Relaxed structures: Li3TaNb2Co3Al3

In Li3TaNb2Co3Al3, a fraction x of the Ta atoms was replaced by V. Every composition used one cell of 24 atoms with 2 of these sites, and the atoms and the lattice relaxed.

Li3TaNb2Co3Al3 (Cc), relaxed in SG4 (VASP):
{"group": "Cc", "cell": {"a": 7.356, "b": 12.623, "c": 7.308, "beta": 110.1}, "sites": [["Al", "4a", 0.2092, 0.2504, 0.3753], ["Al", "4a", 0.4571, 0.2489, 0.1263], ["Al", "4a", 0.4576, 0.4174, 0.6233], ["Co", "4a", 0.3192, 0.4204, 0.2418], ["Co", "4a", 0.3299, 0.2428, 0.7524], ["Co", "4a", 0.3463, 0.0708, 0.2557], ["Li", "4a", 0.08, 0.2459, 0.0034], ["Li", "4a", 0.0801, 0.0903, 0.4907], ["Li", "4a", 0.093, 0.4074, 0.5055], ["Nb", "4a", 0.2031, 0.0846, 0.8717], ["Nb", "4a", 0.2158, 0.416, 0.8781], ["Ta", "4a", 0.4588, 0.0863, 0.6259]]}

Li3TaNb2Co3Al3 (Cc), relaxed in r2SCAN+rVV10 (our DFT code):
{"group": "Cc", "cell": {"a": 7.368, "b": 12.635, "c": 7.316, "beta": 110.14}, "sites": [["Al", "4a", 0.2093, 0.2503, 0.375], ["Al", "4a", 0.457, 0.2487, 0.1263], ["Al", "4a", 0.4576, 0.416, 0.6236], ["Co", "4a", 0.3189, 0.4204, 0.2415], ["Co", "4a", 0.33, 0.2424, 0.7524], ["Co", "4a", 0.3459, 0.0708, 0.2556], ["Li", "4a", 0.0801, 0.2463, 0.0029], ["Li", "4a", 0.0804, 0.0905, 0.4913], ["Li", "4a", 0.0928, 0.4073, 0.5054], ["Nb", "4a", 0.2023, 0.0847, 0.8718], ["Nb", "4a", 0.2168, 0.4161, 0.8782], ["Ta", "4a", 0.4588, 0.0868, 0.6261]]}

Li3TaNb2Co3Al3 (Cc), relaxed in CAM-B3LYP (our DFT code):
{"group": "Cc", "cell": {"a": 7.342, "b": 12.565, "c": 7.275, "beta": 110.24}, "sites": [["Al", "4a", 0.2101, 0.2509, 0.3748], ["Al", "4a", 0.4567, 0.248, 0.1262], ["Al", "4a", 0.4574, 0.4163, 0.6243], ["Co", "4a", 0.3191, 0.421, 0.2411], ["Co", "4a", 0.3296, 0.2422, 0.7531], ["Co", "4a", 0.3445, 0.0701, 0.2552], ["Li", "4a", 0.0794, 0.2458, 0.003], ["Li", "4a", 0.081, 0.0919, 0.4901], ["Li", "4a", 0.0935, 0.4068, 0.5055], ["Nb", "4a", 0.2018, 0.0845, 0.8715], ["Nb", "4a", 0.2186, 0.4162, 0.879], ["Ta", "4a", 0.4584, 0.0877, 0.6263]]}

Li6TaNb4VCo6Al6 (P1), relaxed in PBEsol (our DFT code):
24
Lattice="-2.9371 -5.9595 -2.9401 -2.9692 5.9872 -2.9631 5.9184 -2.997 -2.95" pbc="T T T"
Li -0.039 -2.902 -8.792
Nb 1.452 -4.447 -7.399
Al -1.477 -1.48 -7.391
Li 0.034 -0.035 -5.945
Co -0.052 -2.999 -5.826
Li 2.873 -2.927 -5.837
Co -2.914 -0.013 -5.811
Ta -1.455 -1.481 -4.451
Nb -1.495 1.544 -4.459
Nb -1.443 -4.493 -4.42
Al 1.502 -4.489 -4.436
Nb 4.461 -4.497 -4.383
Al 1.5 -1.481 -4.428
V 4.391 -1.509 -4.403
Al -4.425 1.51 -4.428
Al 1.465 1.493 -4.422
Co -2.914 -2.958 -3.135
Li 0.102 -2.959 -2.981
Co 3.064 -2.987 -3.046
Li 0.005 2.998 -3.044
Li 2.97 -0.075 -2.948
Co -0.207 0.087 -2.855
Co -2.839 2.933 -2.895
Al 1.488 -1.489 -1.463

Li6TaNb4VCo6Al6 (P1), relaxed in SG4 (VASP):
24
Lattice="-2.9394 -5.9627 -2.9422 -2.9697 5.9888 -2.9639 5.9204 -2.9976 -2.9514" pbc="T T T"
Li -0.04 -2.904 -8.796
Nb 1.452 -4.45 -7.403
Al -1.478 -1.481 -7.395
Li 0.034 -0.036 -5.949
Co -0.051 -3.002 -5.831
Li 2.871 -2.928 -5.839
Co -2.917 -0.013 -5.816
Ta -1.458 -1.482 -4.452
Nb -1.495 1.542 -4.461
Nb -1.445 -4.495 -4.422
Al 1.502 -4.492 -4.438
Nb 4.462 -4.498 -4.386
Al 1.499 -1.48 -4.428
V 4.393 -1.509 -4.407
Al -4.426 1.51 -4.431
Al 1.466 1.492 -4.424
Co -2.915 -2.959 -3.134
Li 0.102 -2.961 -2.982
Co 3.063 -2.989 -3.045
Li 0.007 2.999 -3.047
Li 2.97 -0.075 -2.948
Co -0.203 0.085 -2.858
Co -2.841 2.934 -2.897
Al 1.487 -1.49 -1.463

Li6TaNb4VCo6Al6 (P1), relaxed in r2SCAN+rVV10 (our DFT code):
24
Lattice="-2.9407 -5.9709 -2.9466 -2.9742 5.9976 -2.966 5.9284 -3.0041 -2.9566" pbc="T T T"
Li -0.041 -2.911 -8.806
Nb 1.455 -4.455 -7.418
Al -1.476 -1.48 -7.404
Al 1.486 -1.494 -7.381
Li 0.034 -0.034 -5.953
Co -0.053 -3.007 -5.836
Li 2.875 -2.935 -5.846
Co -2.919 -0.014 -5.82
Ta -1.454 -1.487 -4.464
Nb -1.501 1.548 -4.467
Nb -1.443 -4.507 -4.426
Al 1.506 -4.5 -4.446
Nb 4.471 -4.51 -4.392
Al 1.501 -1.481 -4.435
V 4.394 -1.514 -4.409
Al 1.467 1.493 -4.427
Co -2.916 -2.964 -3.135
Co 3.072 -2.991 -3.055
Li 0.009 3.003 -3.052
Li 0.103 -2.967 -2.989
Li 2.976 -0.073 -2.954
Co -0.201 0.081 -2.864
Co -2.843 2.938 -2.899
Al 1.5 -1.493 -1.476

Li6TaNb4VCo6Al6 (P1), relaxed in CAM-B3LYP (our DFT code):
24
Lattice="-2.911 -5.9331 -2.9341 -2.9619 5.9622 -2.941 5.8994 -2.9974 -2.9497" pbc="T T T"
Li -0.038 -2.892 -8.742
Nb 1.457 -4.441 -7.385
Al -1.456 -1.465 -7.364
Al 1.488 -1.501 -7.351
Li 0.05 -0.046 -5.927
Co -0.044 -3 -5.808
Li 2.86 -2.926 -5.819
Co -2.898 -0.01 -5.779
Ta -1.434 -1.491 -4.453
Nb -1.433 -4.486 -4.406
Al 1.508 -4.479 -4.429
Nb 4.461 -4.488 -4.383
Al 1.506 -1.478 -4.428
V 4.357 -1.519 -4.375
Nb -1.49 1.533 -4.437
Al 1.456 1.484 -4.398
Co 3.075 -2.961 -3.061
Co -2.89 -2.949 -3.113
Li 0.126 -2.947 -2.984
Li 0.006 2.986 -3.041
Li 2.954 -0.089 -2.934
Co -2.819 2.915 -2.873
Co -0.201 0.074 -2.844
Al 1.489 -1.491 -1.464

Li6TaNb4VCo6Al6 (P1), relaxed in HSE06 (our DFT code):
24
Lattice="-2.9275 -5.9533 -2.9387 -2.968 5.9817 -2.9547 5.9181 -2.9999 -2.9551" pbc="T T T"
Li -0.034 -2.901 -8.777
Nb 1.462 -4.453 -7.402
Al -1.465 -1.472 -7.385
Al 1.494 -1.496 -7.371
Li 0.046 -0.037 -5.942
Co -0.049 -3.001 -5.821
Li 2.868 -2.931 -5.835
Co -2.907 -0.014 -5.795
Ta -1.445 -1.487 -4.457
Nb -1.443 -4.492 -4.416
Al 1.506 -4.489 -4.436
Nb 4.469 -4.492 -4.393
Al 1.506 -1.479 -4.431
V 4.38 -1.514 -4.4
Nb -1.495 1.537 -4.448
Al 1.466 1.49 -4.418
Co -2.901 -2.956 -3.131
Co 3.078 -2.975 -3.062
Li 0.113 -2.958 -2.983
Li 0.01 2.997 -3.049
Li 2.967 -0.079 -2.945
Co -0.203 0.081 -2.854
Co -2.827 2.924 -2.884
Al 1.492 -1.493 -1.467

Li3Nb2VCo3Al3 (Cc), relaxed in PBEsol (our DFT code):
{"group": "Cc", "cell": {"a": 7.26, "b": 12.459, "c": 7.226, "beta": 110.05}, "sites": [["Al", "4a", 0.2087, 0.2512, 0.3744], ["Al", "4a", 0.2097, 0.0833, 0.876], ["Al", "4a", 0.4582, 0.25, 0.1257], ["Co", "4a", 0.3163, 0.4327, 0.2418], ["Co", "4a", 0.3327, 0.2614, 0.7517], ["Co", "4a", 0.3548, 0.0804, 0.2605], ["Li", "4a", 0.0784, 0.0899, 0.5044], ["Li", "4a", 0.0785, 0.4109, 0.5013], ["Li", "4a", 0.0911, 0.2507, 0.9945], ["Nb", "4a", 0.4519, 0.0842, 0.624], ["Nb", "4a", 0.4626, 0.4156, 0.6246], ["V", "4a", 0.207, 0.4135, 0.8712]]}

Li3Nb2VCo3Al3 (Cc), relaxed in r2SCAN+rVV10 (our DFT code):
{"group": "Cc", "cell": {"a": 7.269, "b": 12.481, "c": 7.238, "beta": 110.04}, "sites": [["Al", "4a", 0.2088, 0.2497, 0.374], ["Al", "4a", 0.4569, 0.4157, 0.6242], ["Al", "4a", 0.458, 0.2487, 0.1256], ["Co", "4a", 0.3119, 0.4196, 0.2396], ["Co", "4a", 0.3342, 0.2383, 0.7483], ["Co", "4a", 0.3496, 0.0677, 0.2581], ["Li", "4a", 0.076, 0.2506, 0.0051], ["Li", "4a", 0.0881, 0.09, 0.4958], ["Li", "4a", 0.0883, 0.4105, 0.4988], ["Nb", "4a", 0.2036, 0.0842, 0.8753], ["Nb", "4a", 0.215, 0.416, 0.8762], ["V", "4a", 0.4598, 0.0871, 0.6291]]}

Li3Nb2VCo3Al3 (Cc), relaxed in CAM-B3LYP (our DFT code):
{"group": "Cc", "cell": {"a": 7.211, "b": 12.408, "c": 7.195, "beta": 110.02}, "sites": [["Al", "4a", 0.2083, 0.2513, 0.3748], ["Al", "4a", 0.2103, 0.0834, 0.8752], ["Al", "4a", 0.4571, 0.2501, 0.1268], ["Co", "4a", 0.3178, 0.4328, 0.2434], ["Co", "4a", 0.3307, 0.2632, 0.7528], ["Co", "4a", 0.3565, 0.0803, 0.2611], ["Li", "4a", 0.0772, 0.4097, 0.5005], ["Li", "4a", 0.0786, 0.0915, 0.5051], ["Li", "4a", 0.0918, 0.2495, 0.9941], ["Nb", "4a", 0.4534, 0.084, 0.6239], ["Nb", "4a", 0.4622, 0.4168, 0.6239], ["V", "4a", 0.206, 0.4113, 0.8682]]}

Li3Nb2VCo3Al3 (Cc), relaxed in HSE06 (our DFT code):
{"group": "Cc", "cell": {"a": 7.243, "b": 12.452, "c": 7.213, "beta": 110.06}, "sites": [["Al", "4a", 0.2085, 0.251, 0.3746], ["Al", "4a", 0.2099, 0.0835, 0.8755], ["Al", "4a", 0.4575, 0.2502, 0.1265], ["Co", "4a", 0.3168, 0.4326, 0.2418], ["Co", "4a", 0.3314, 0.2627, 0.7525], ["Co", "4a", 0.3564, 0.0801, 0.2613], ["Li", "4a", 0.0775, 0.4099, 0.5007], ["Li", "4a", 0.0791, 0.0906, 0.5048], ["Li", "4a", 0.0912, 0.2501, 0.9946], ["Nb", "4a", 0.4533, 0.0838, 0.6239], ["Nb", "4a", 0.4616, 0.4165, 0.6241], ["V", "4a", 0.2068, 0.4126, 0.8697]]}
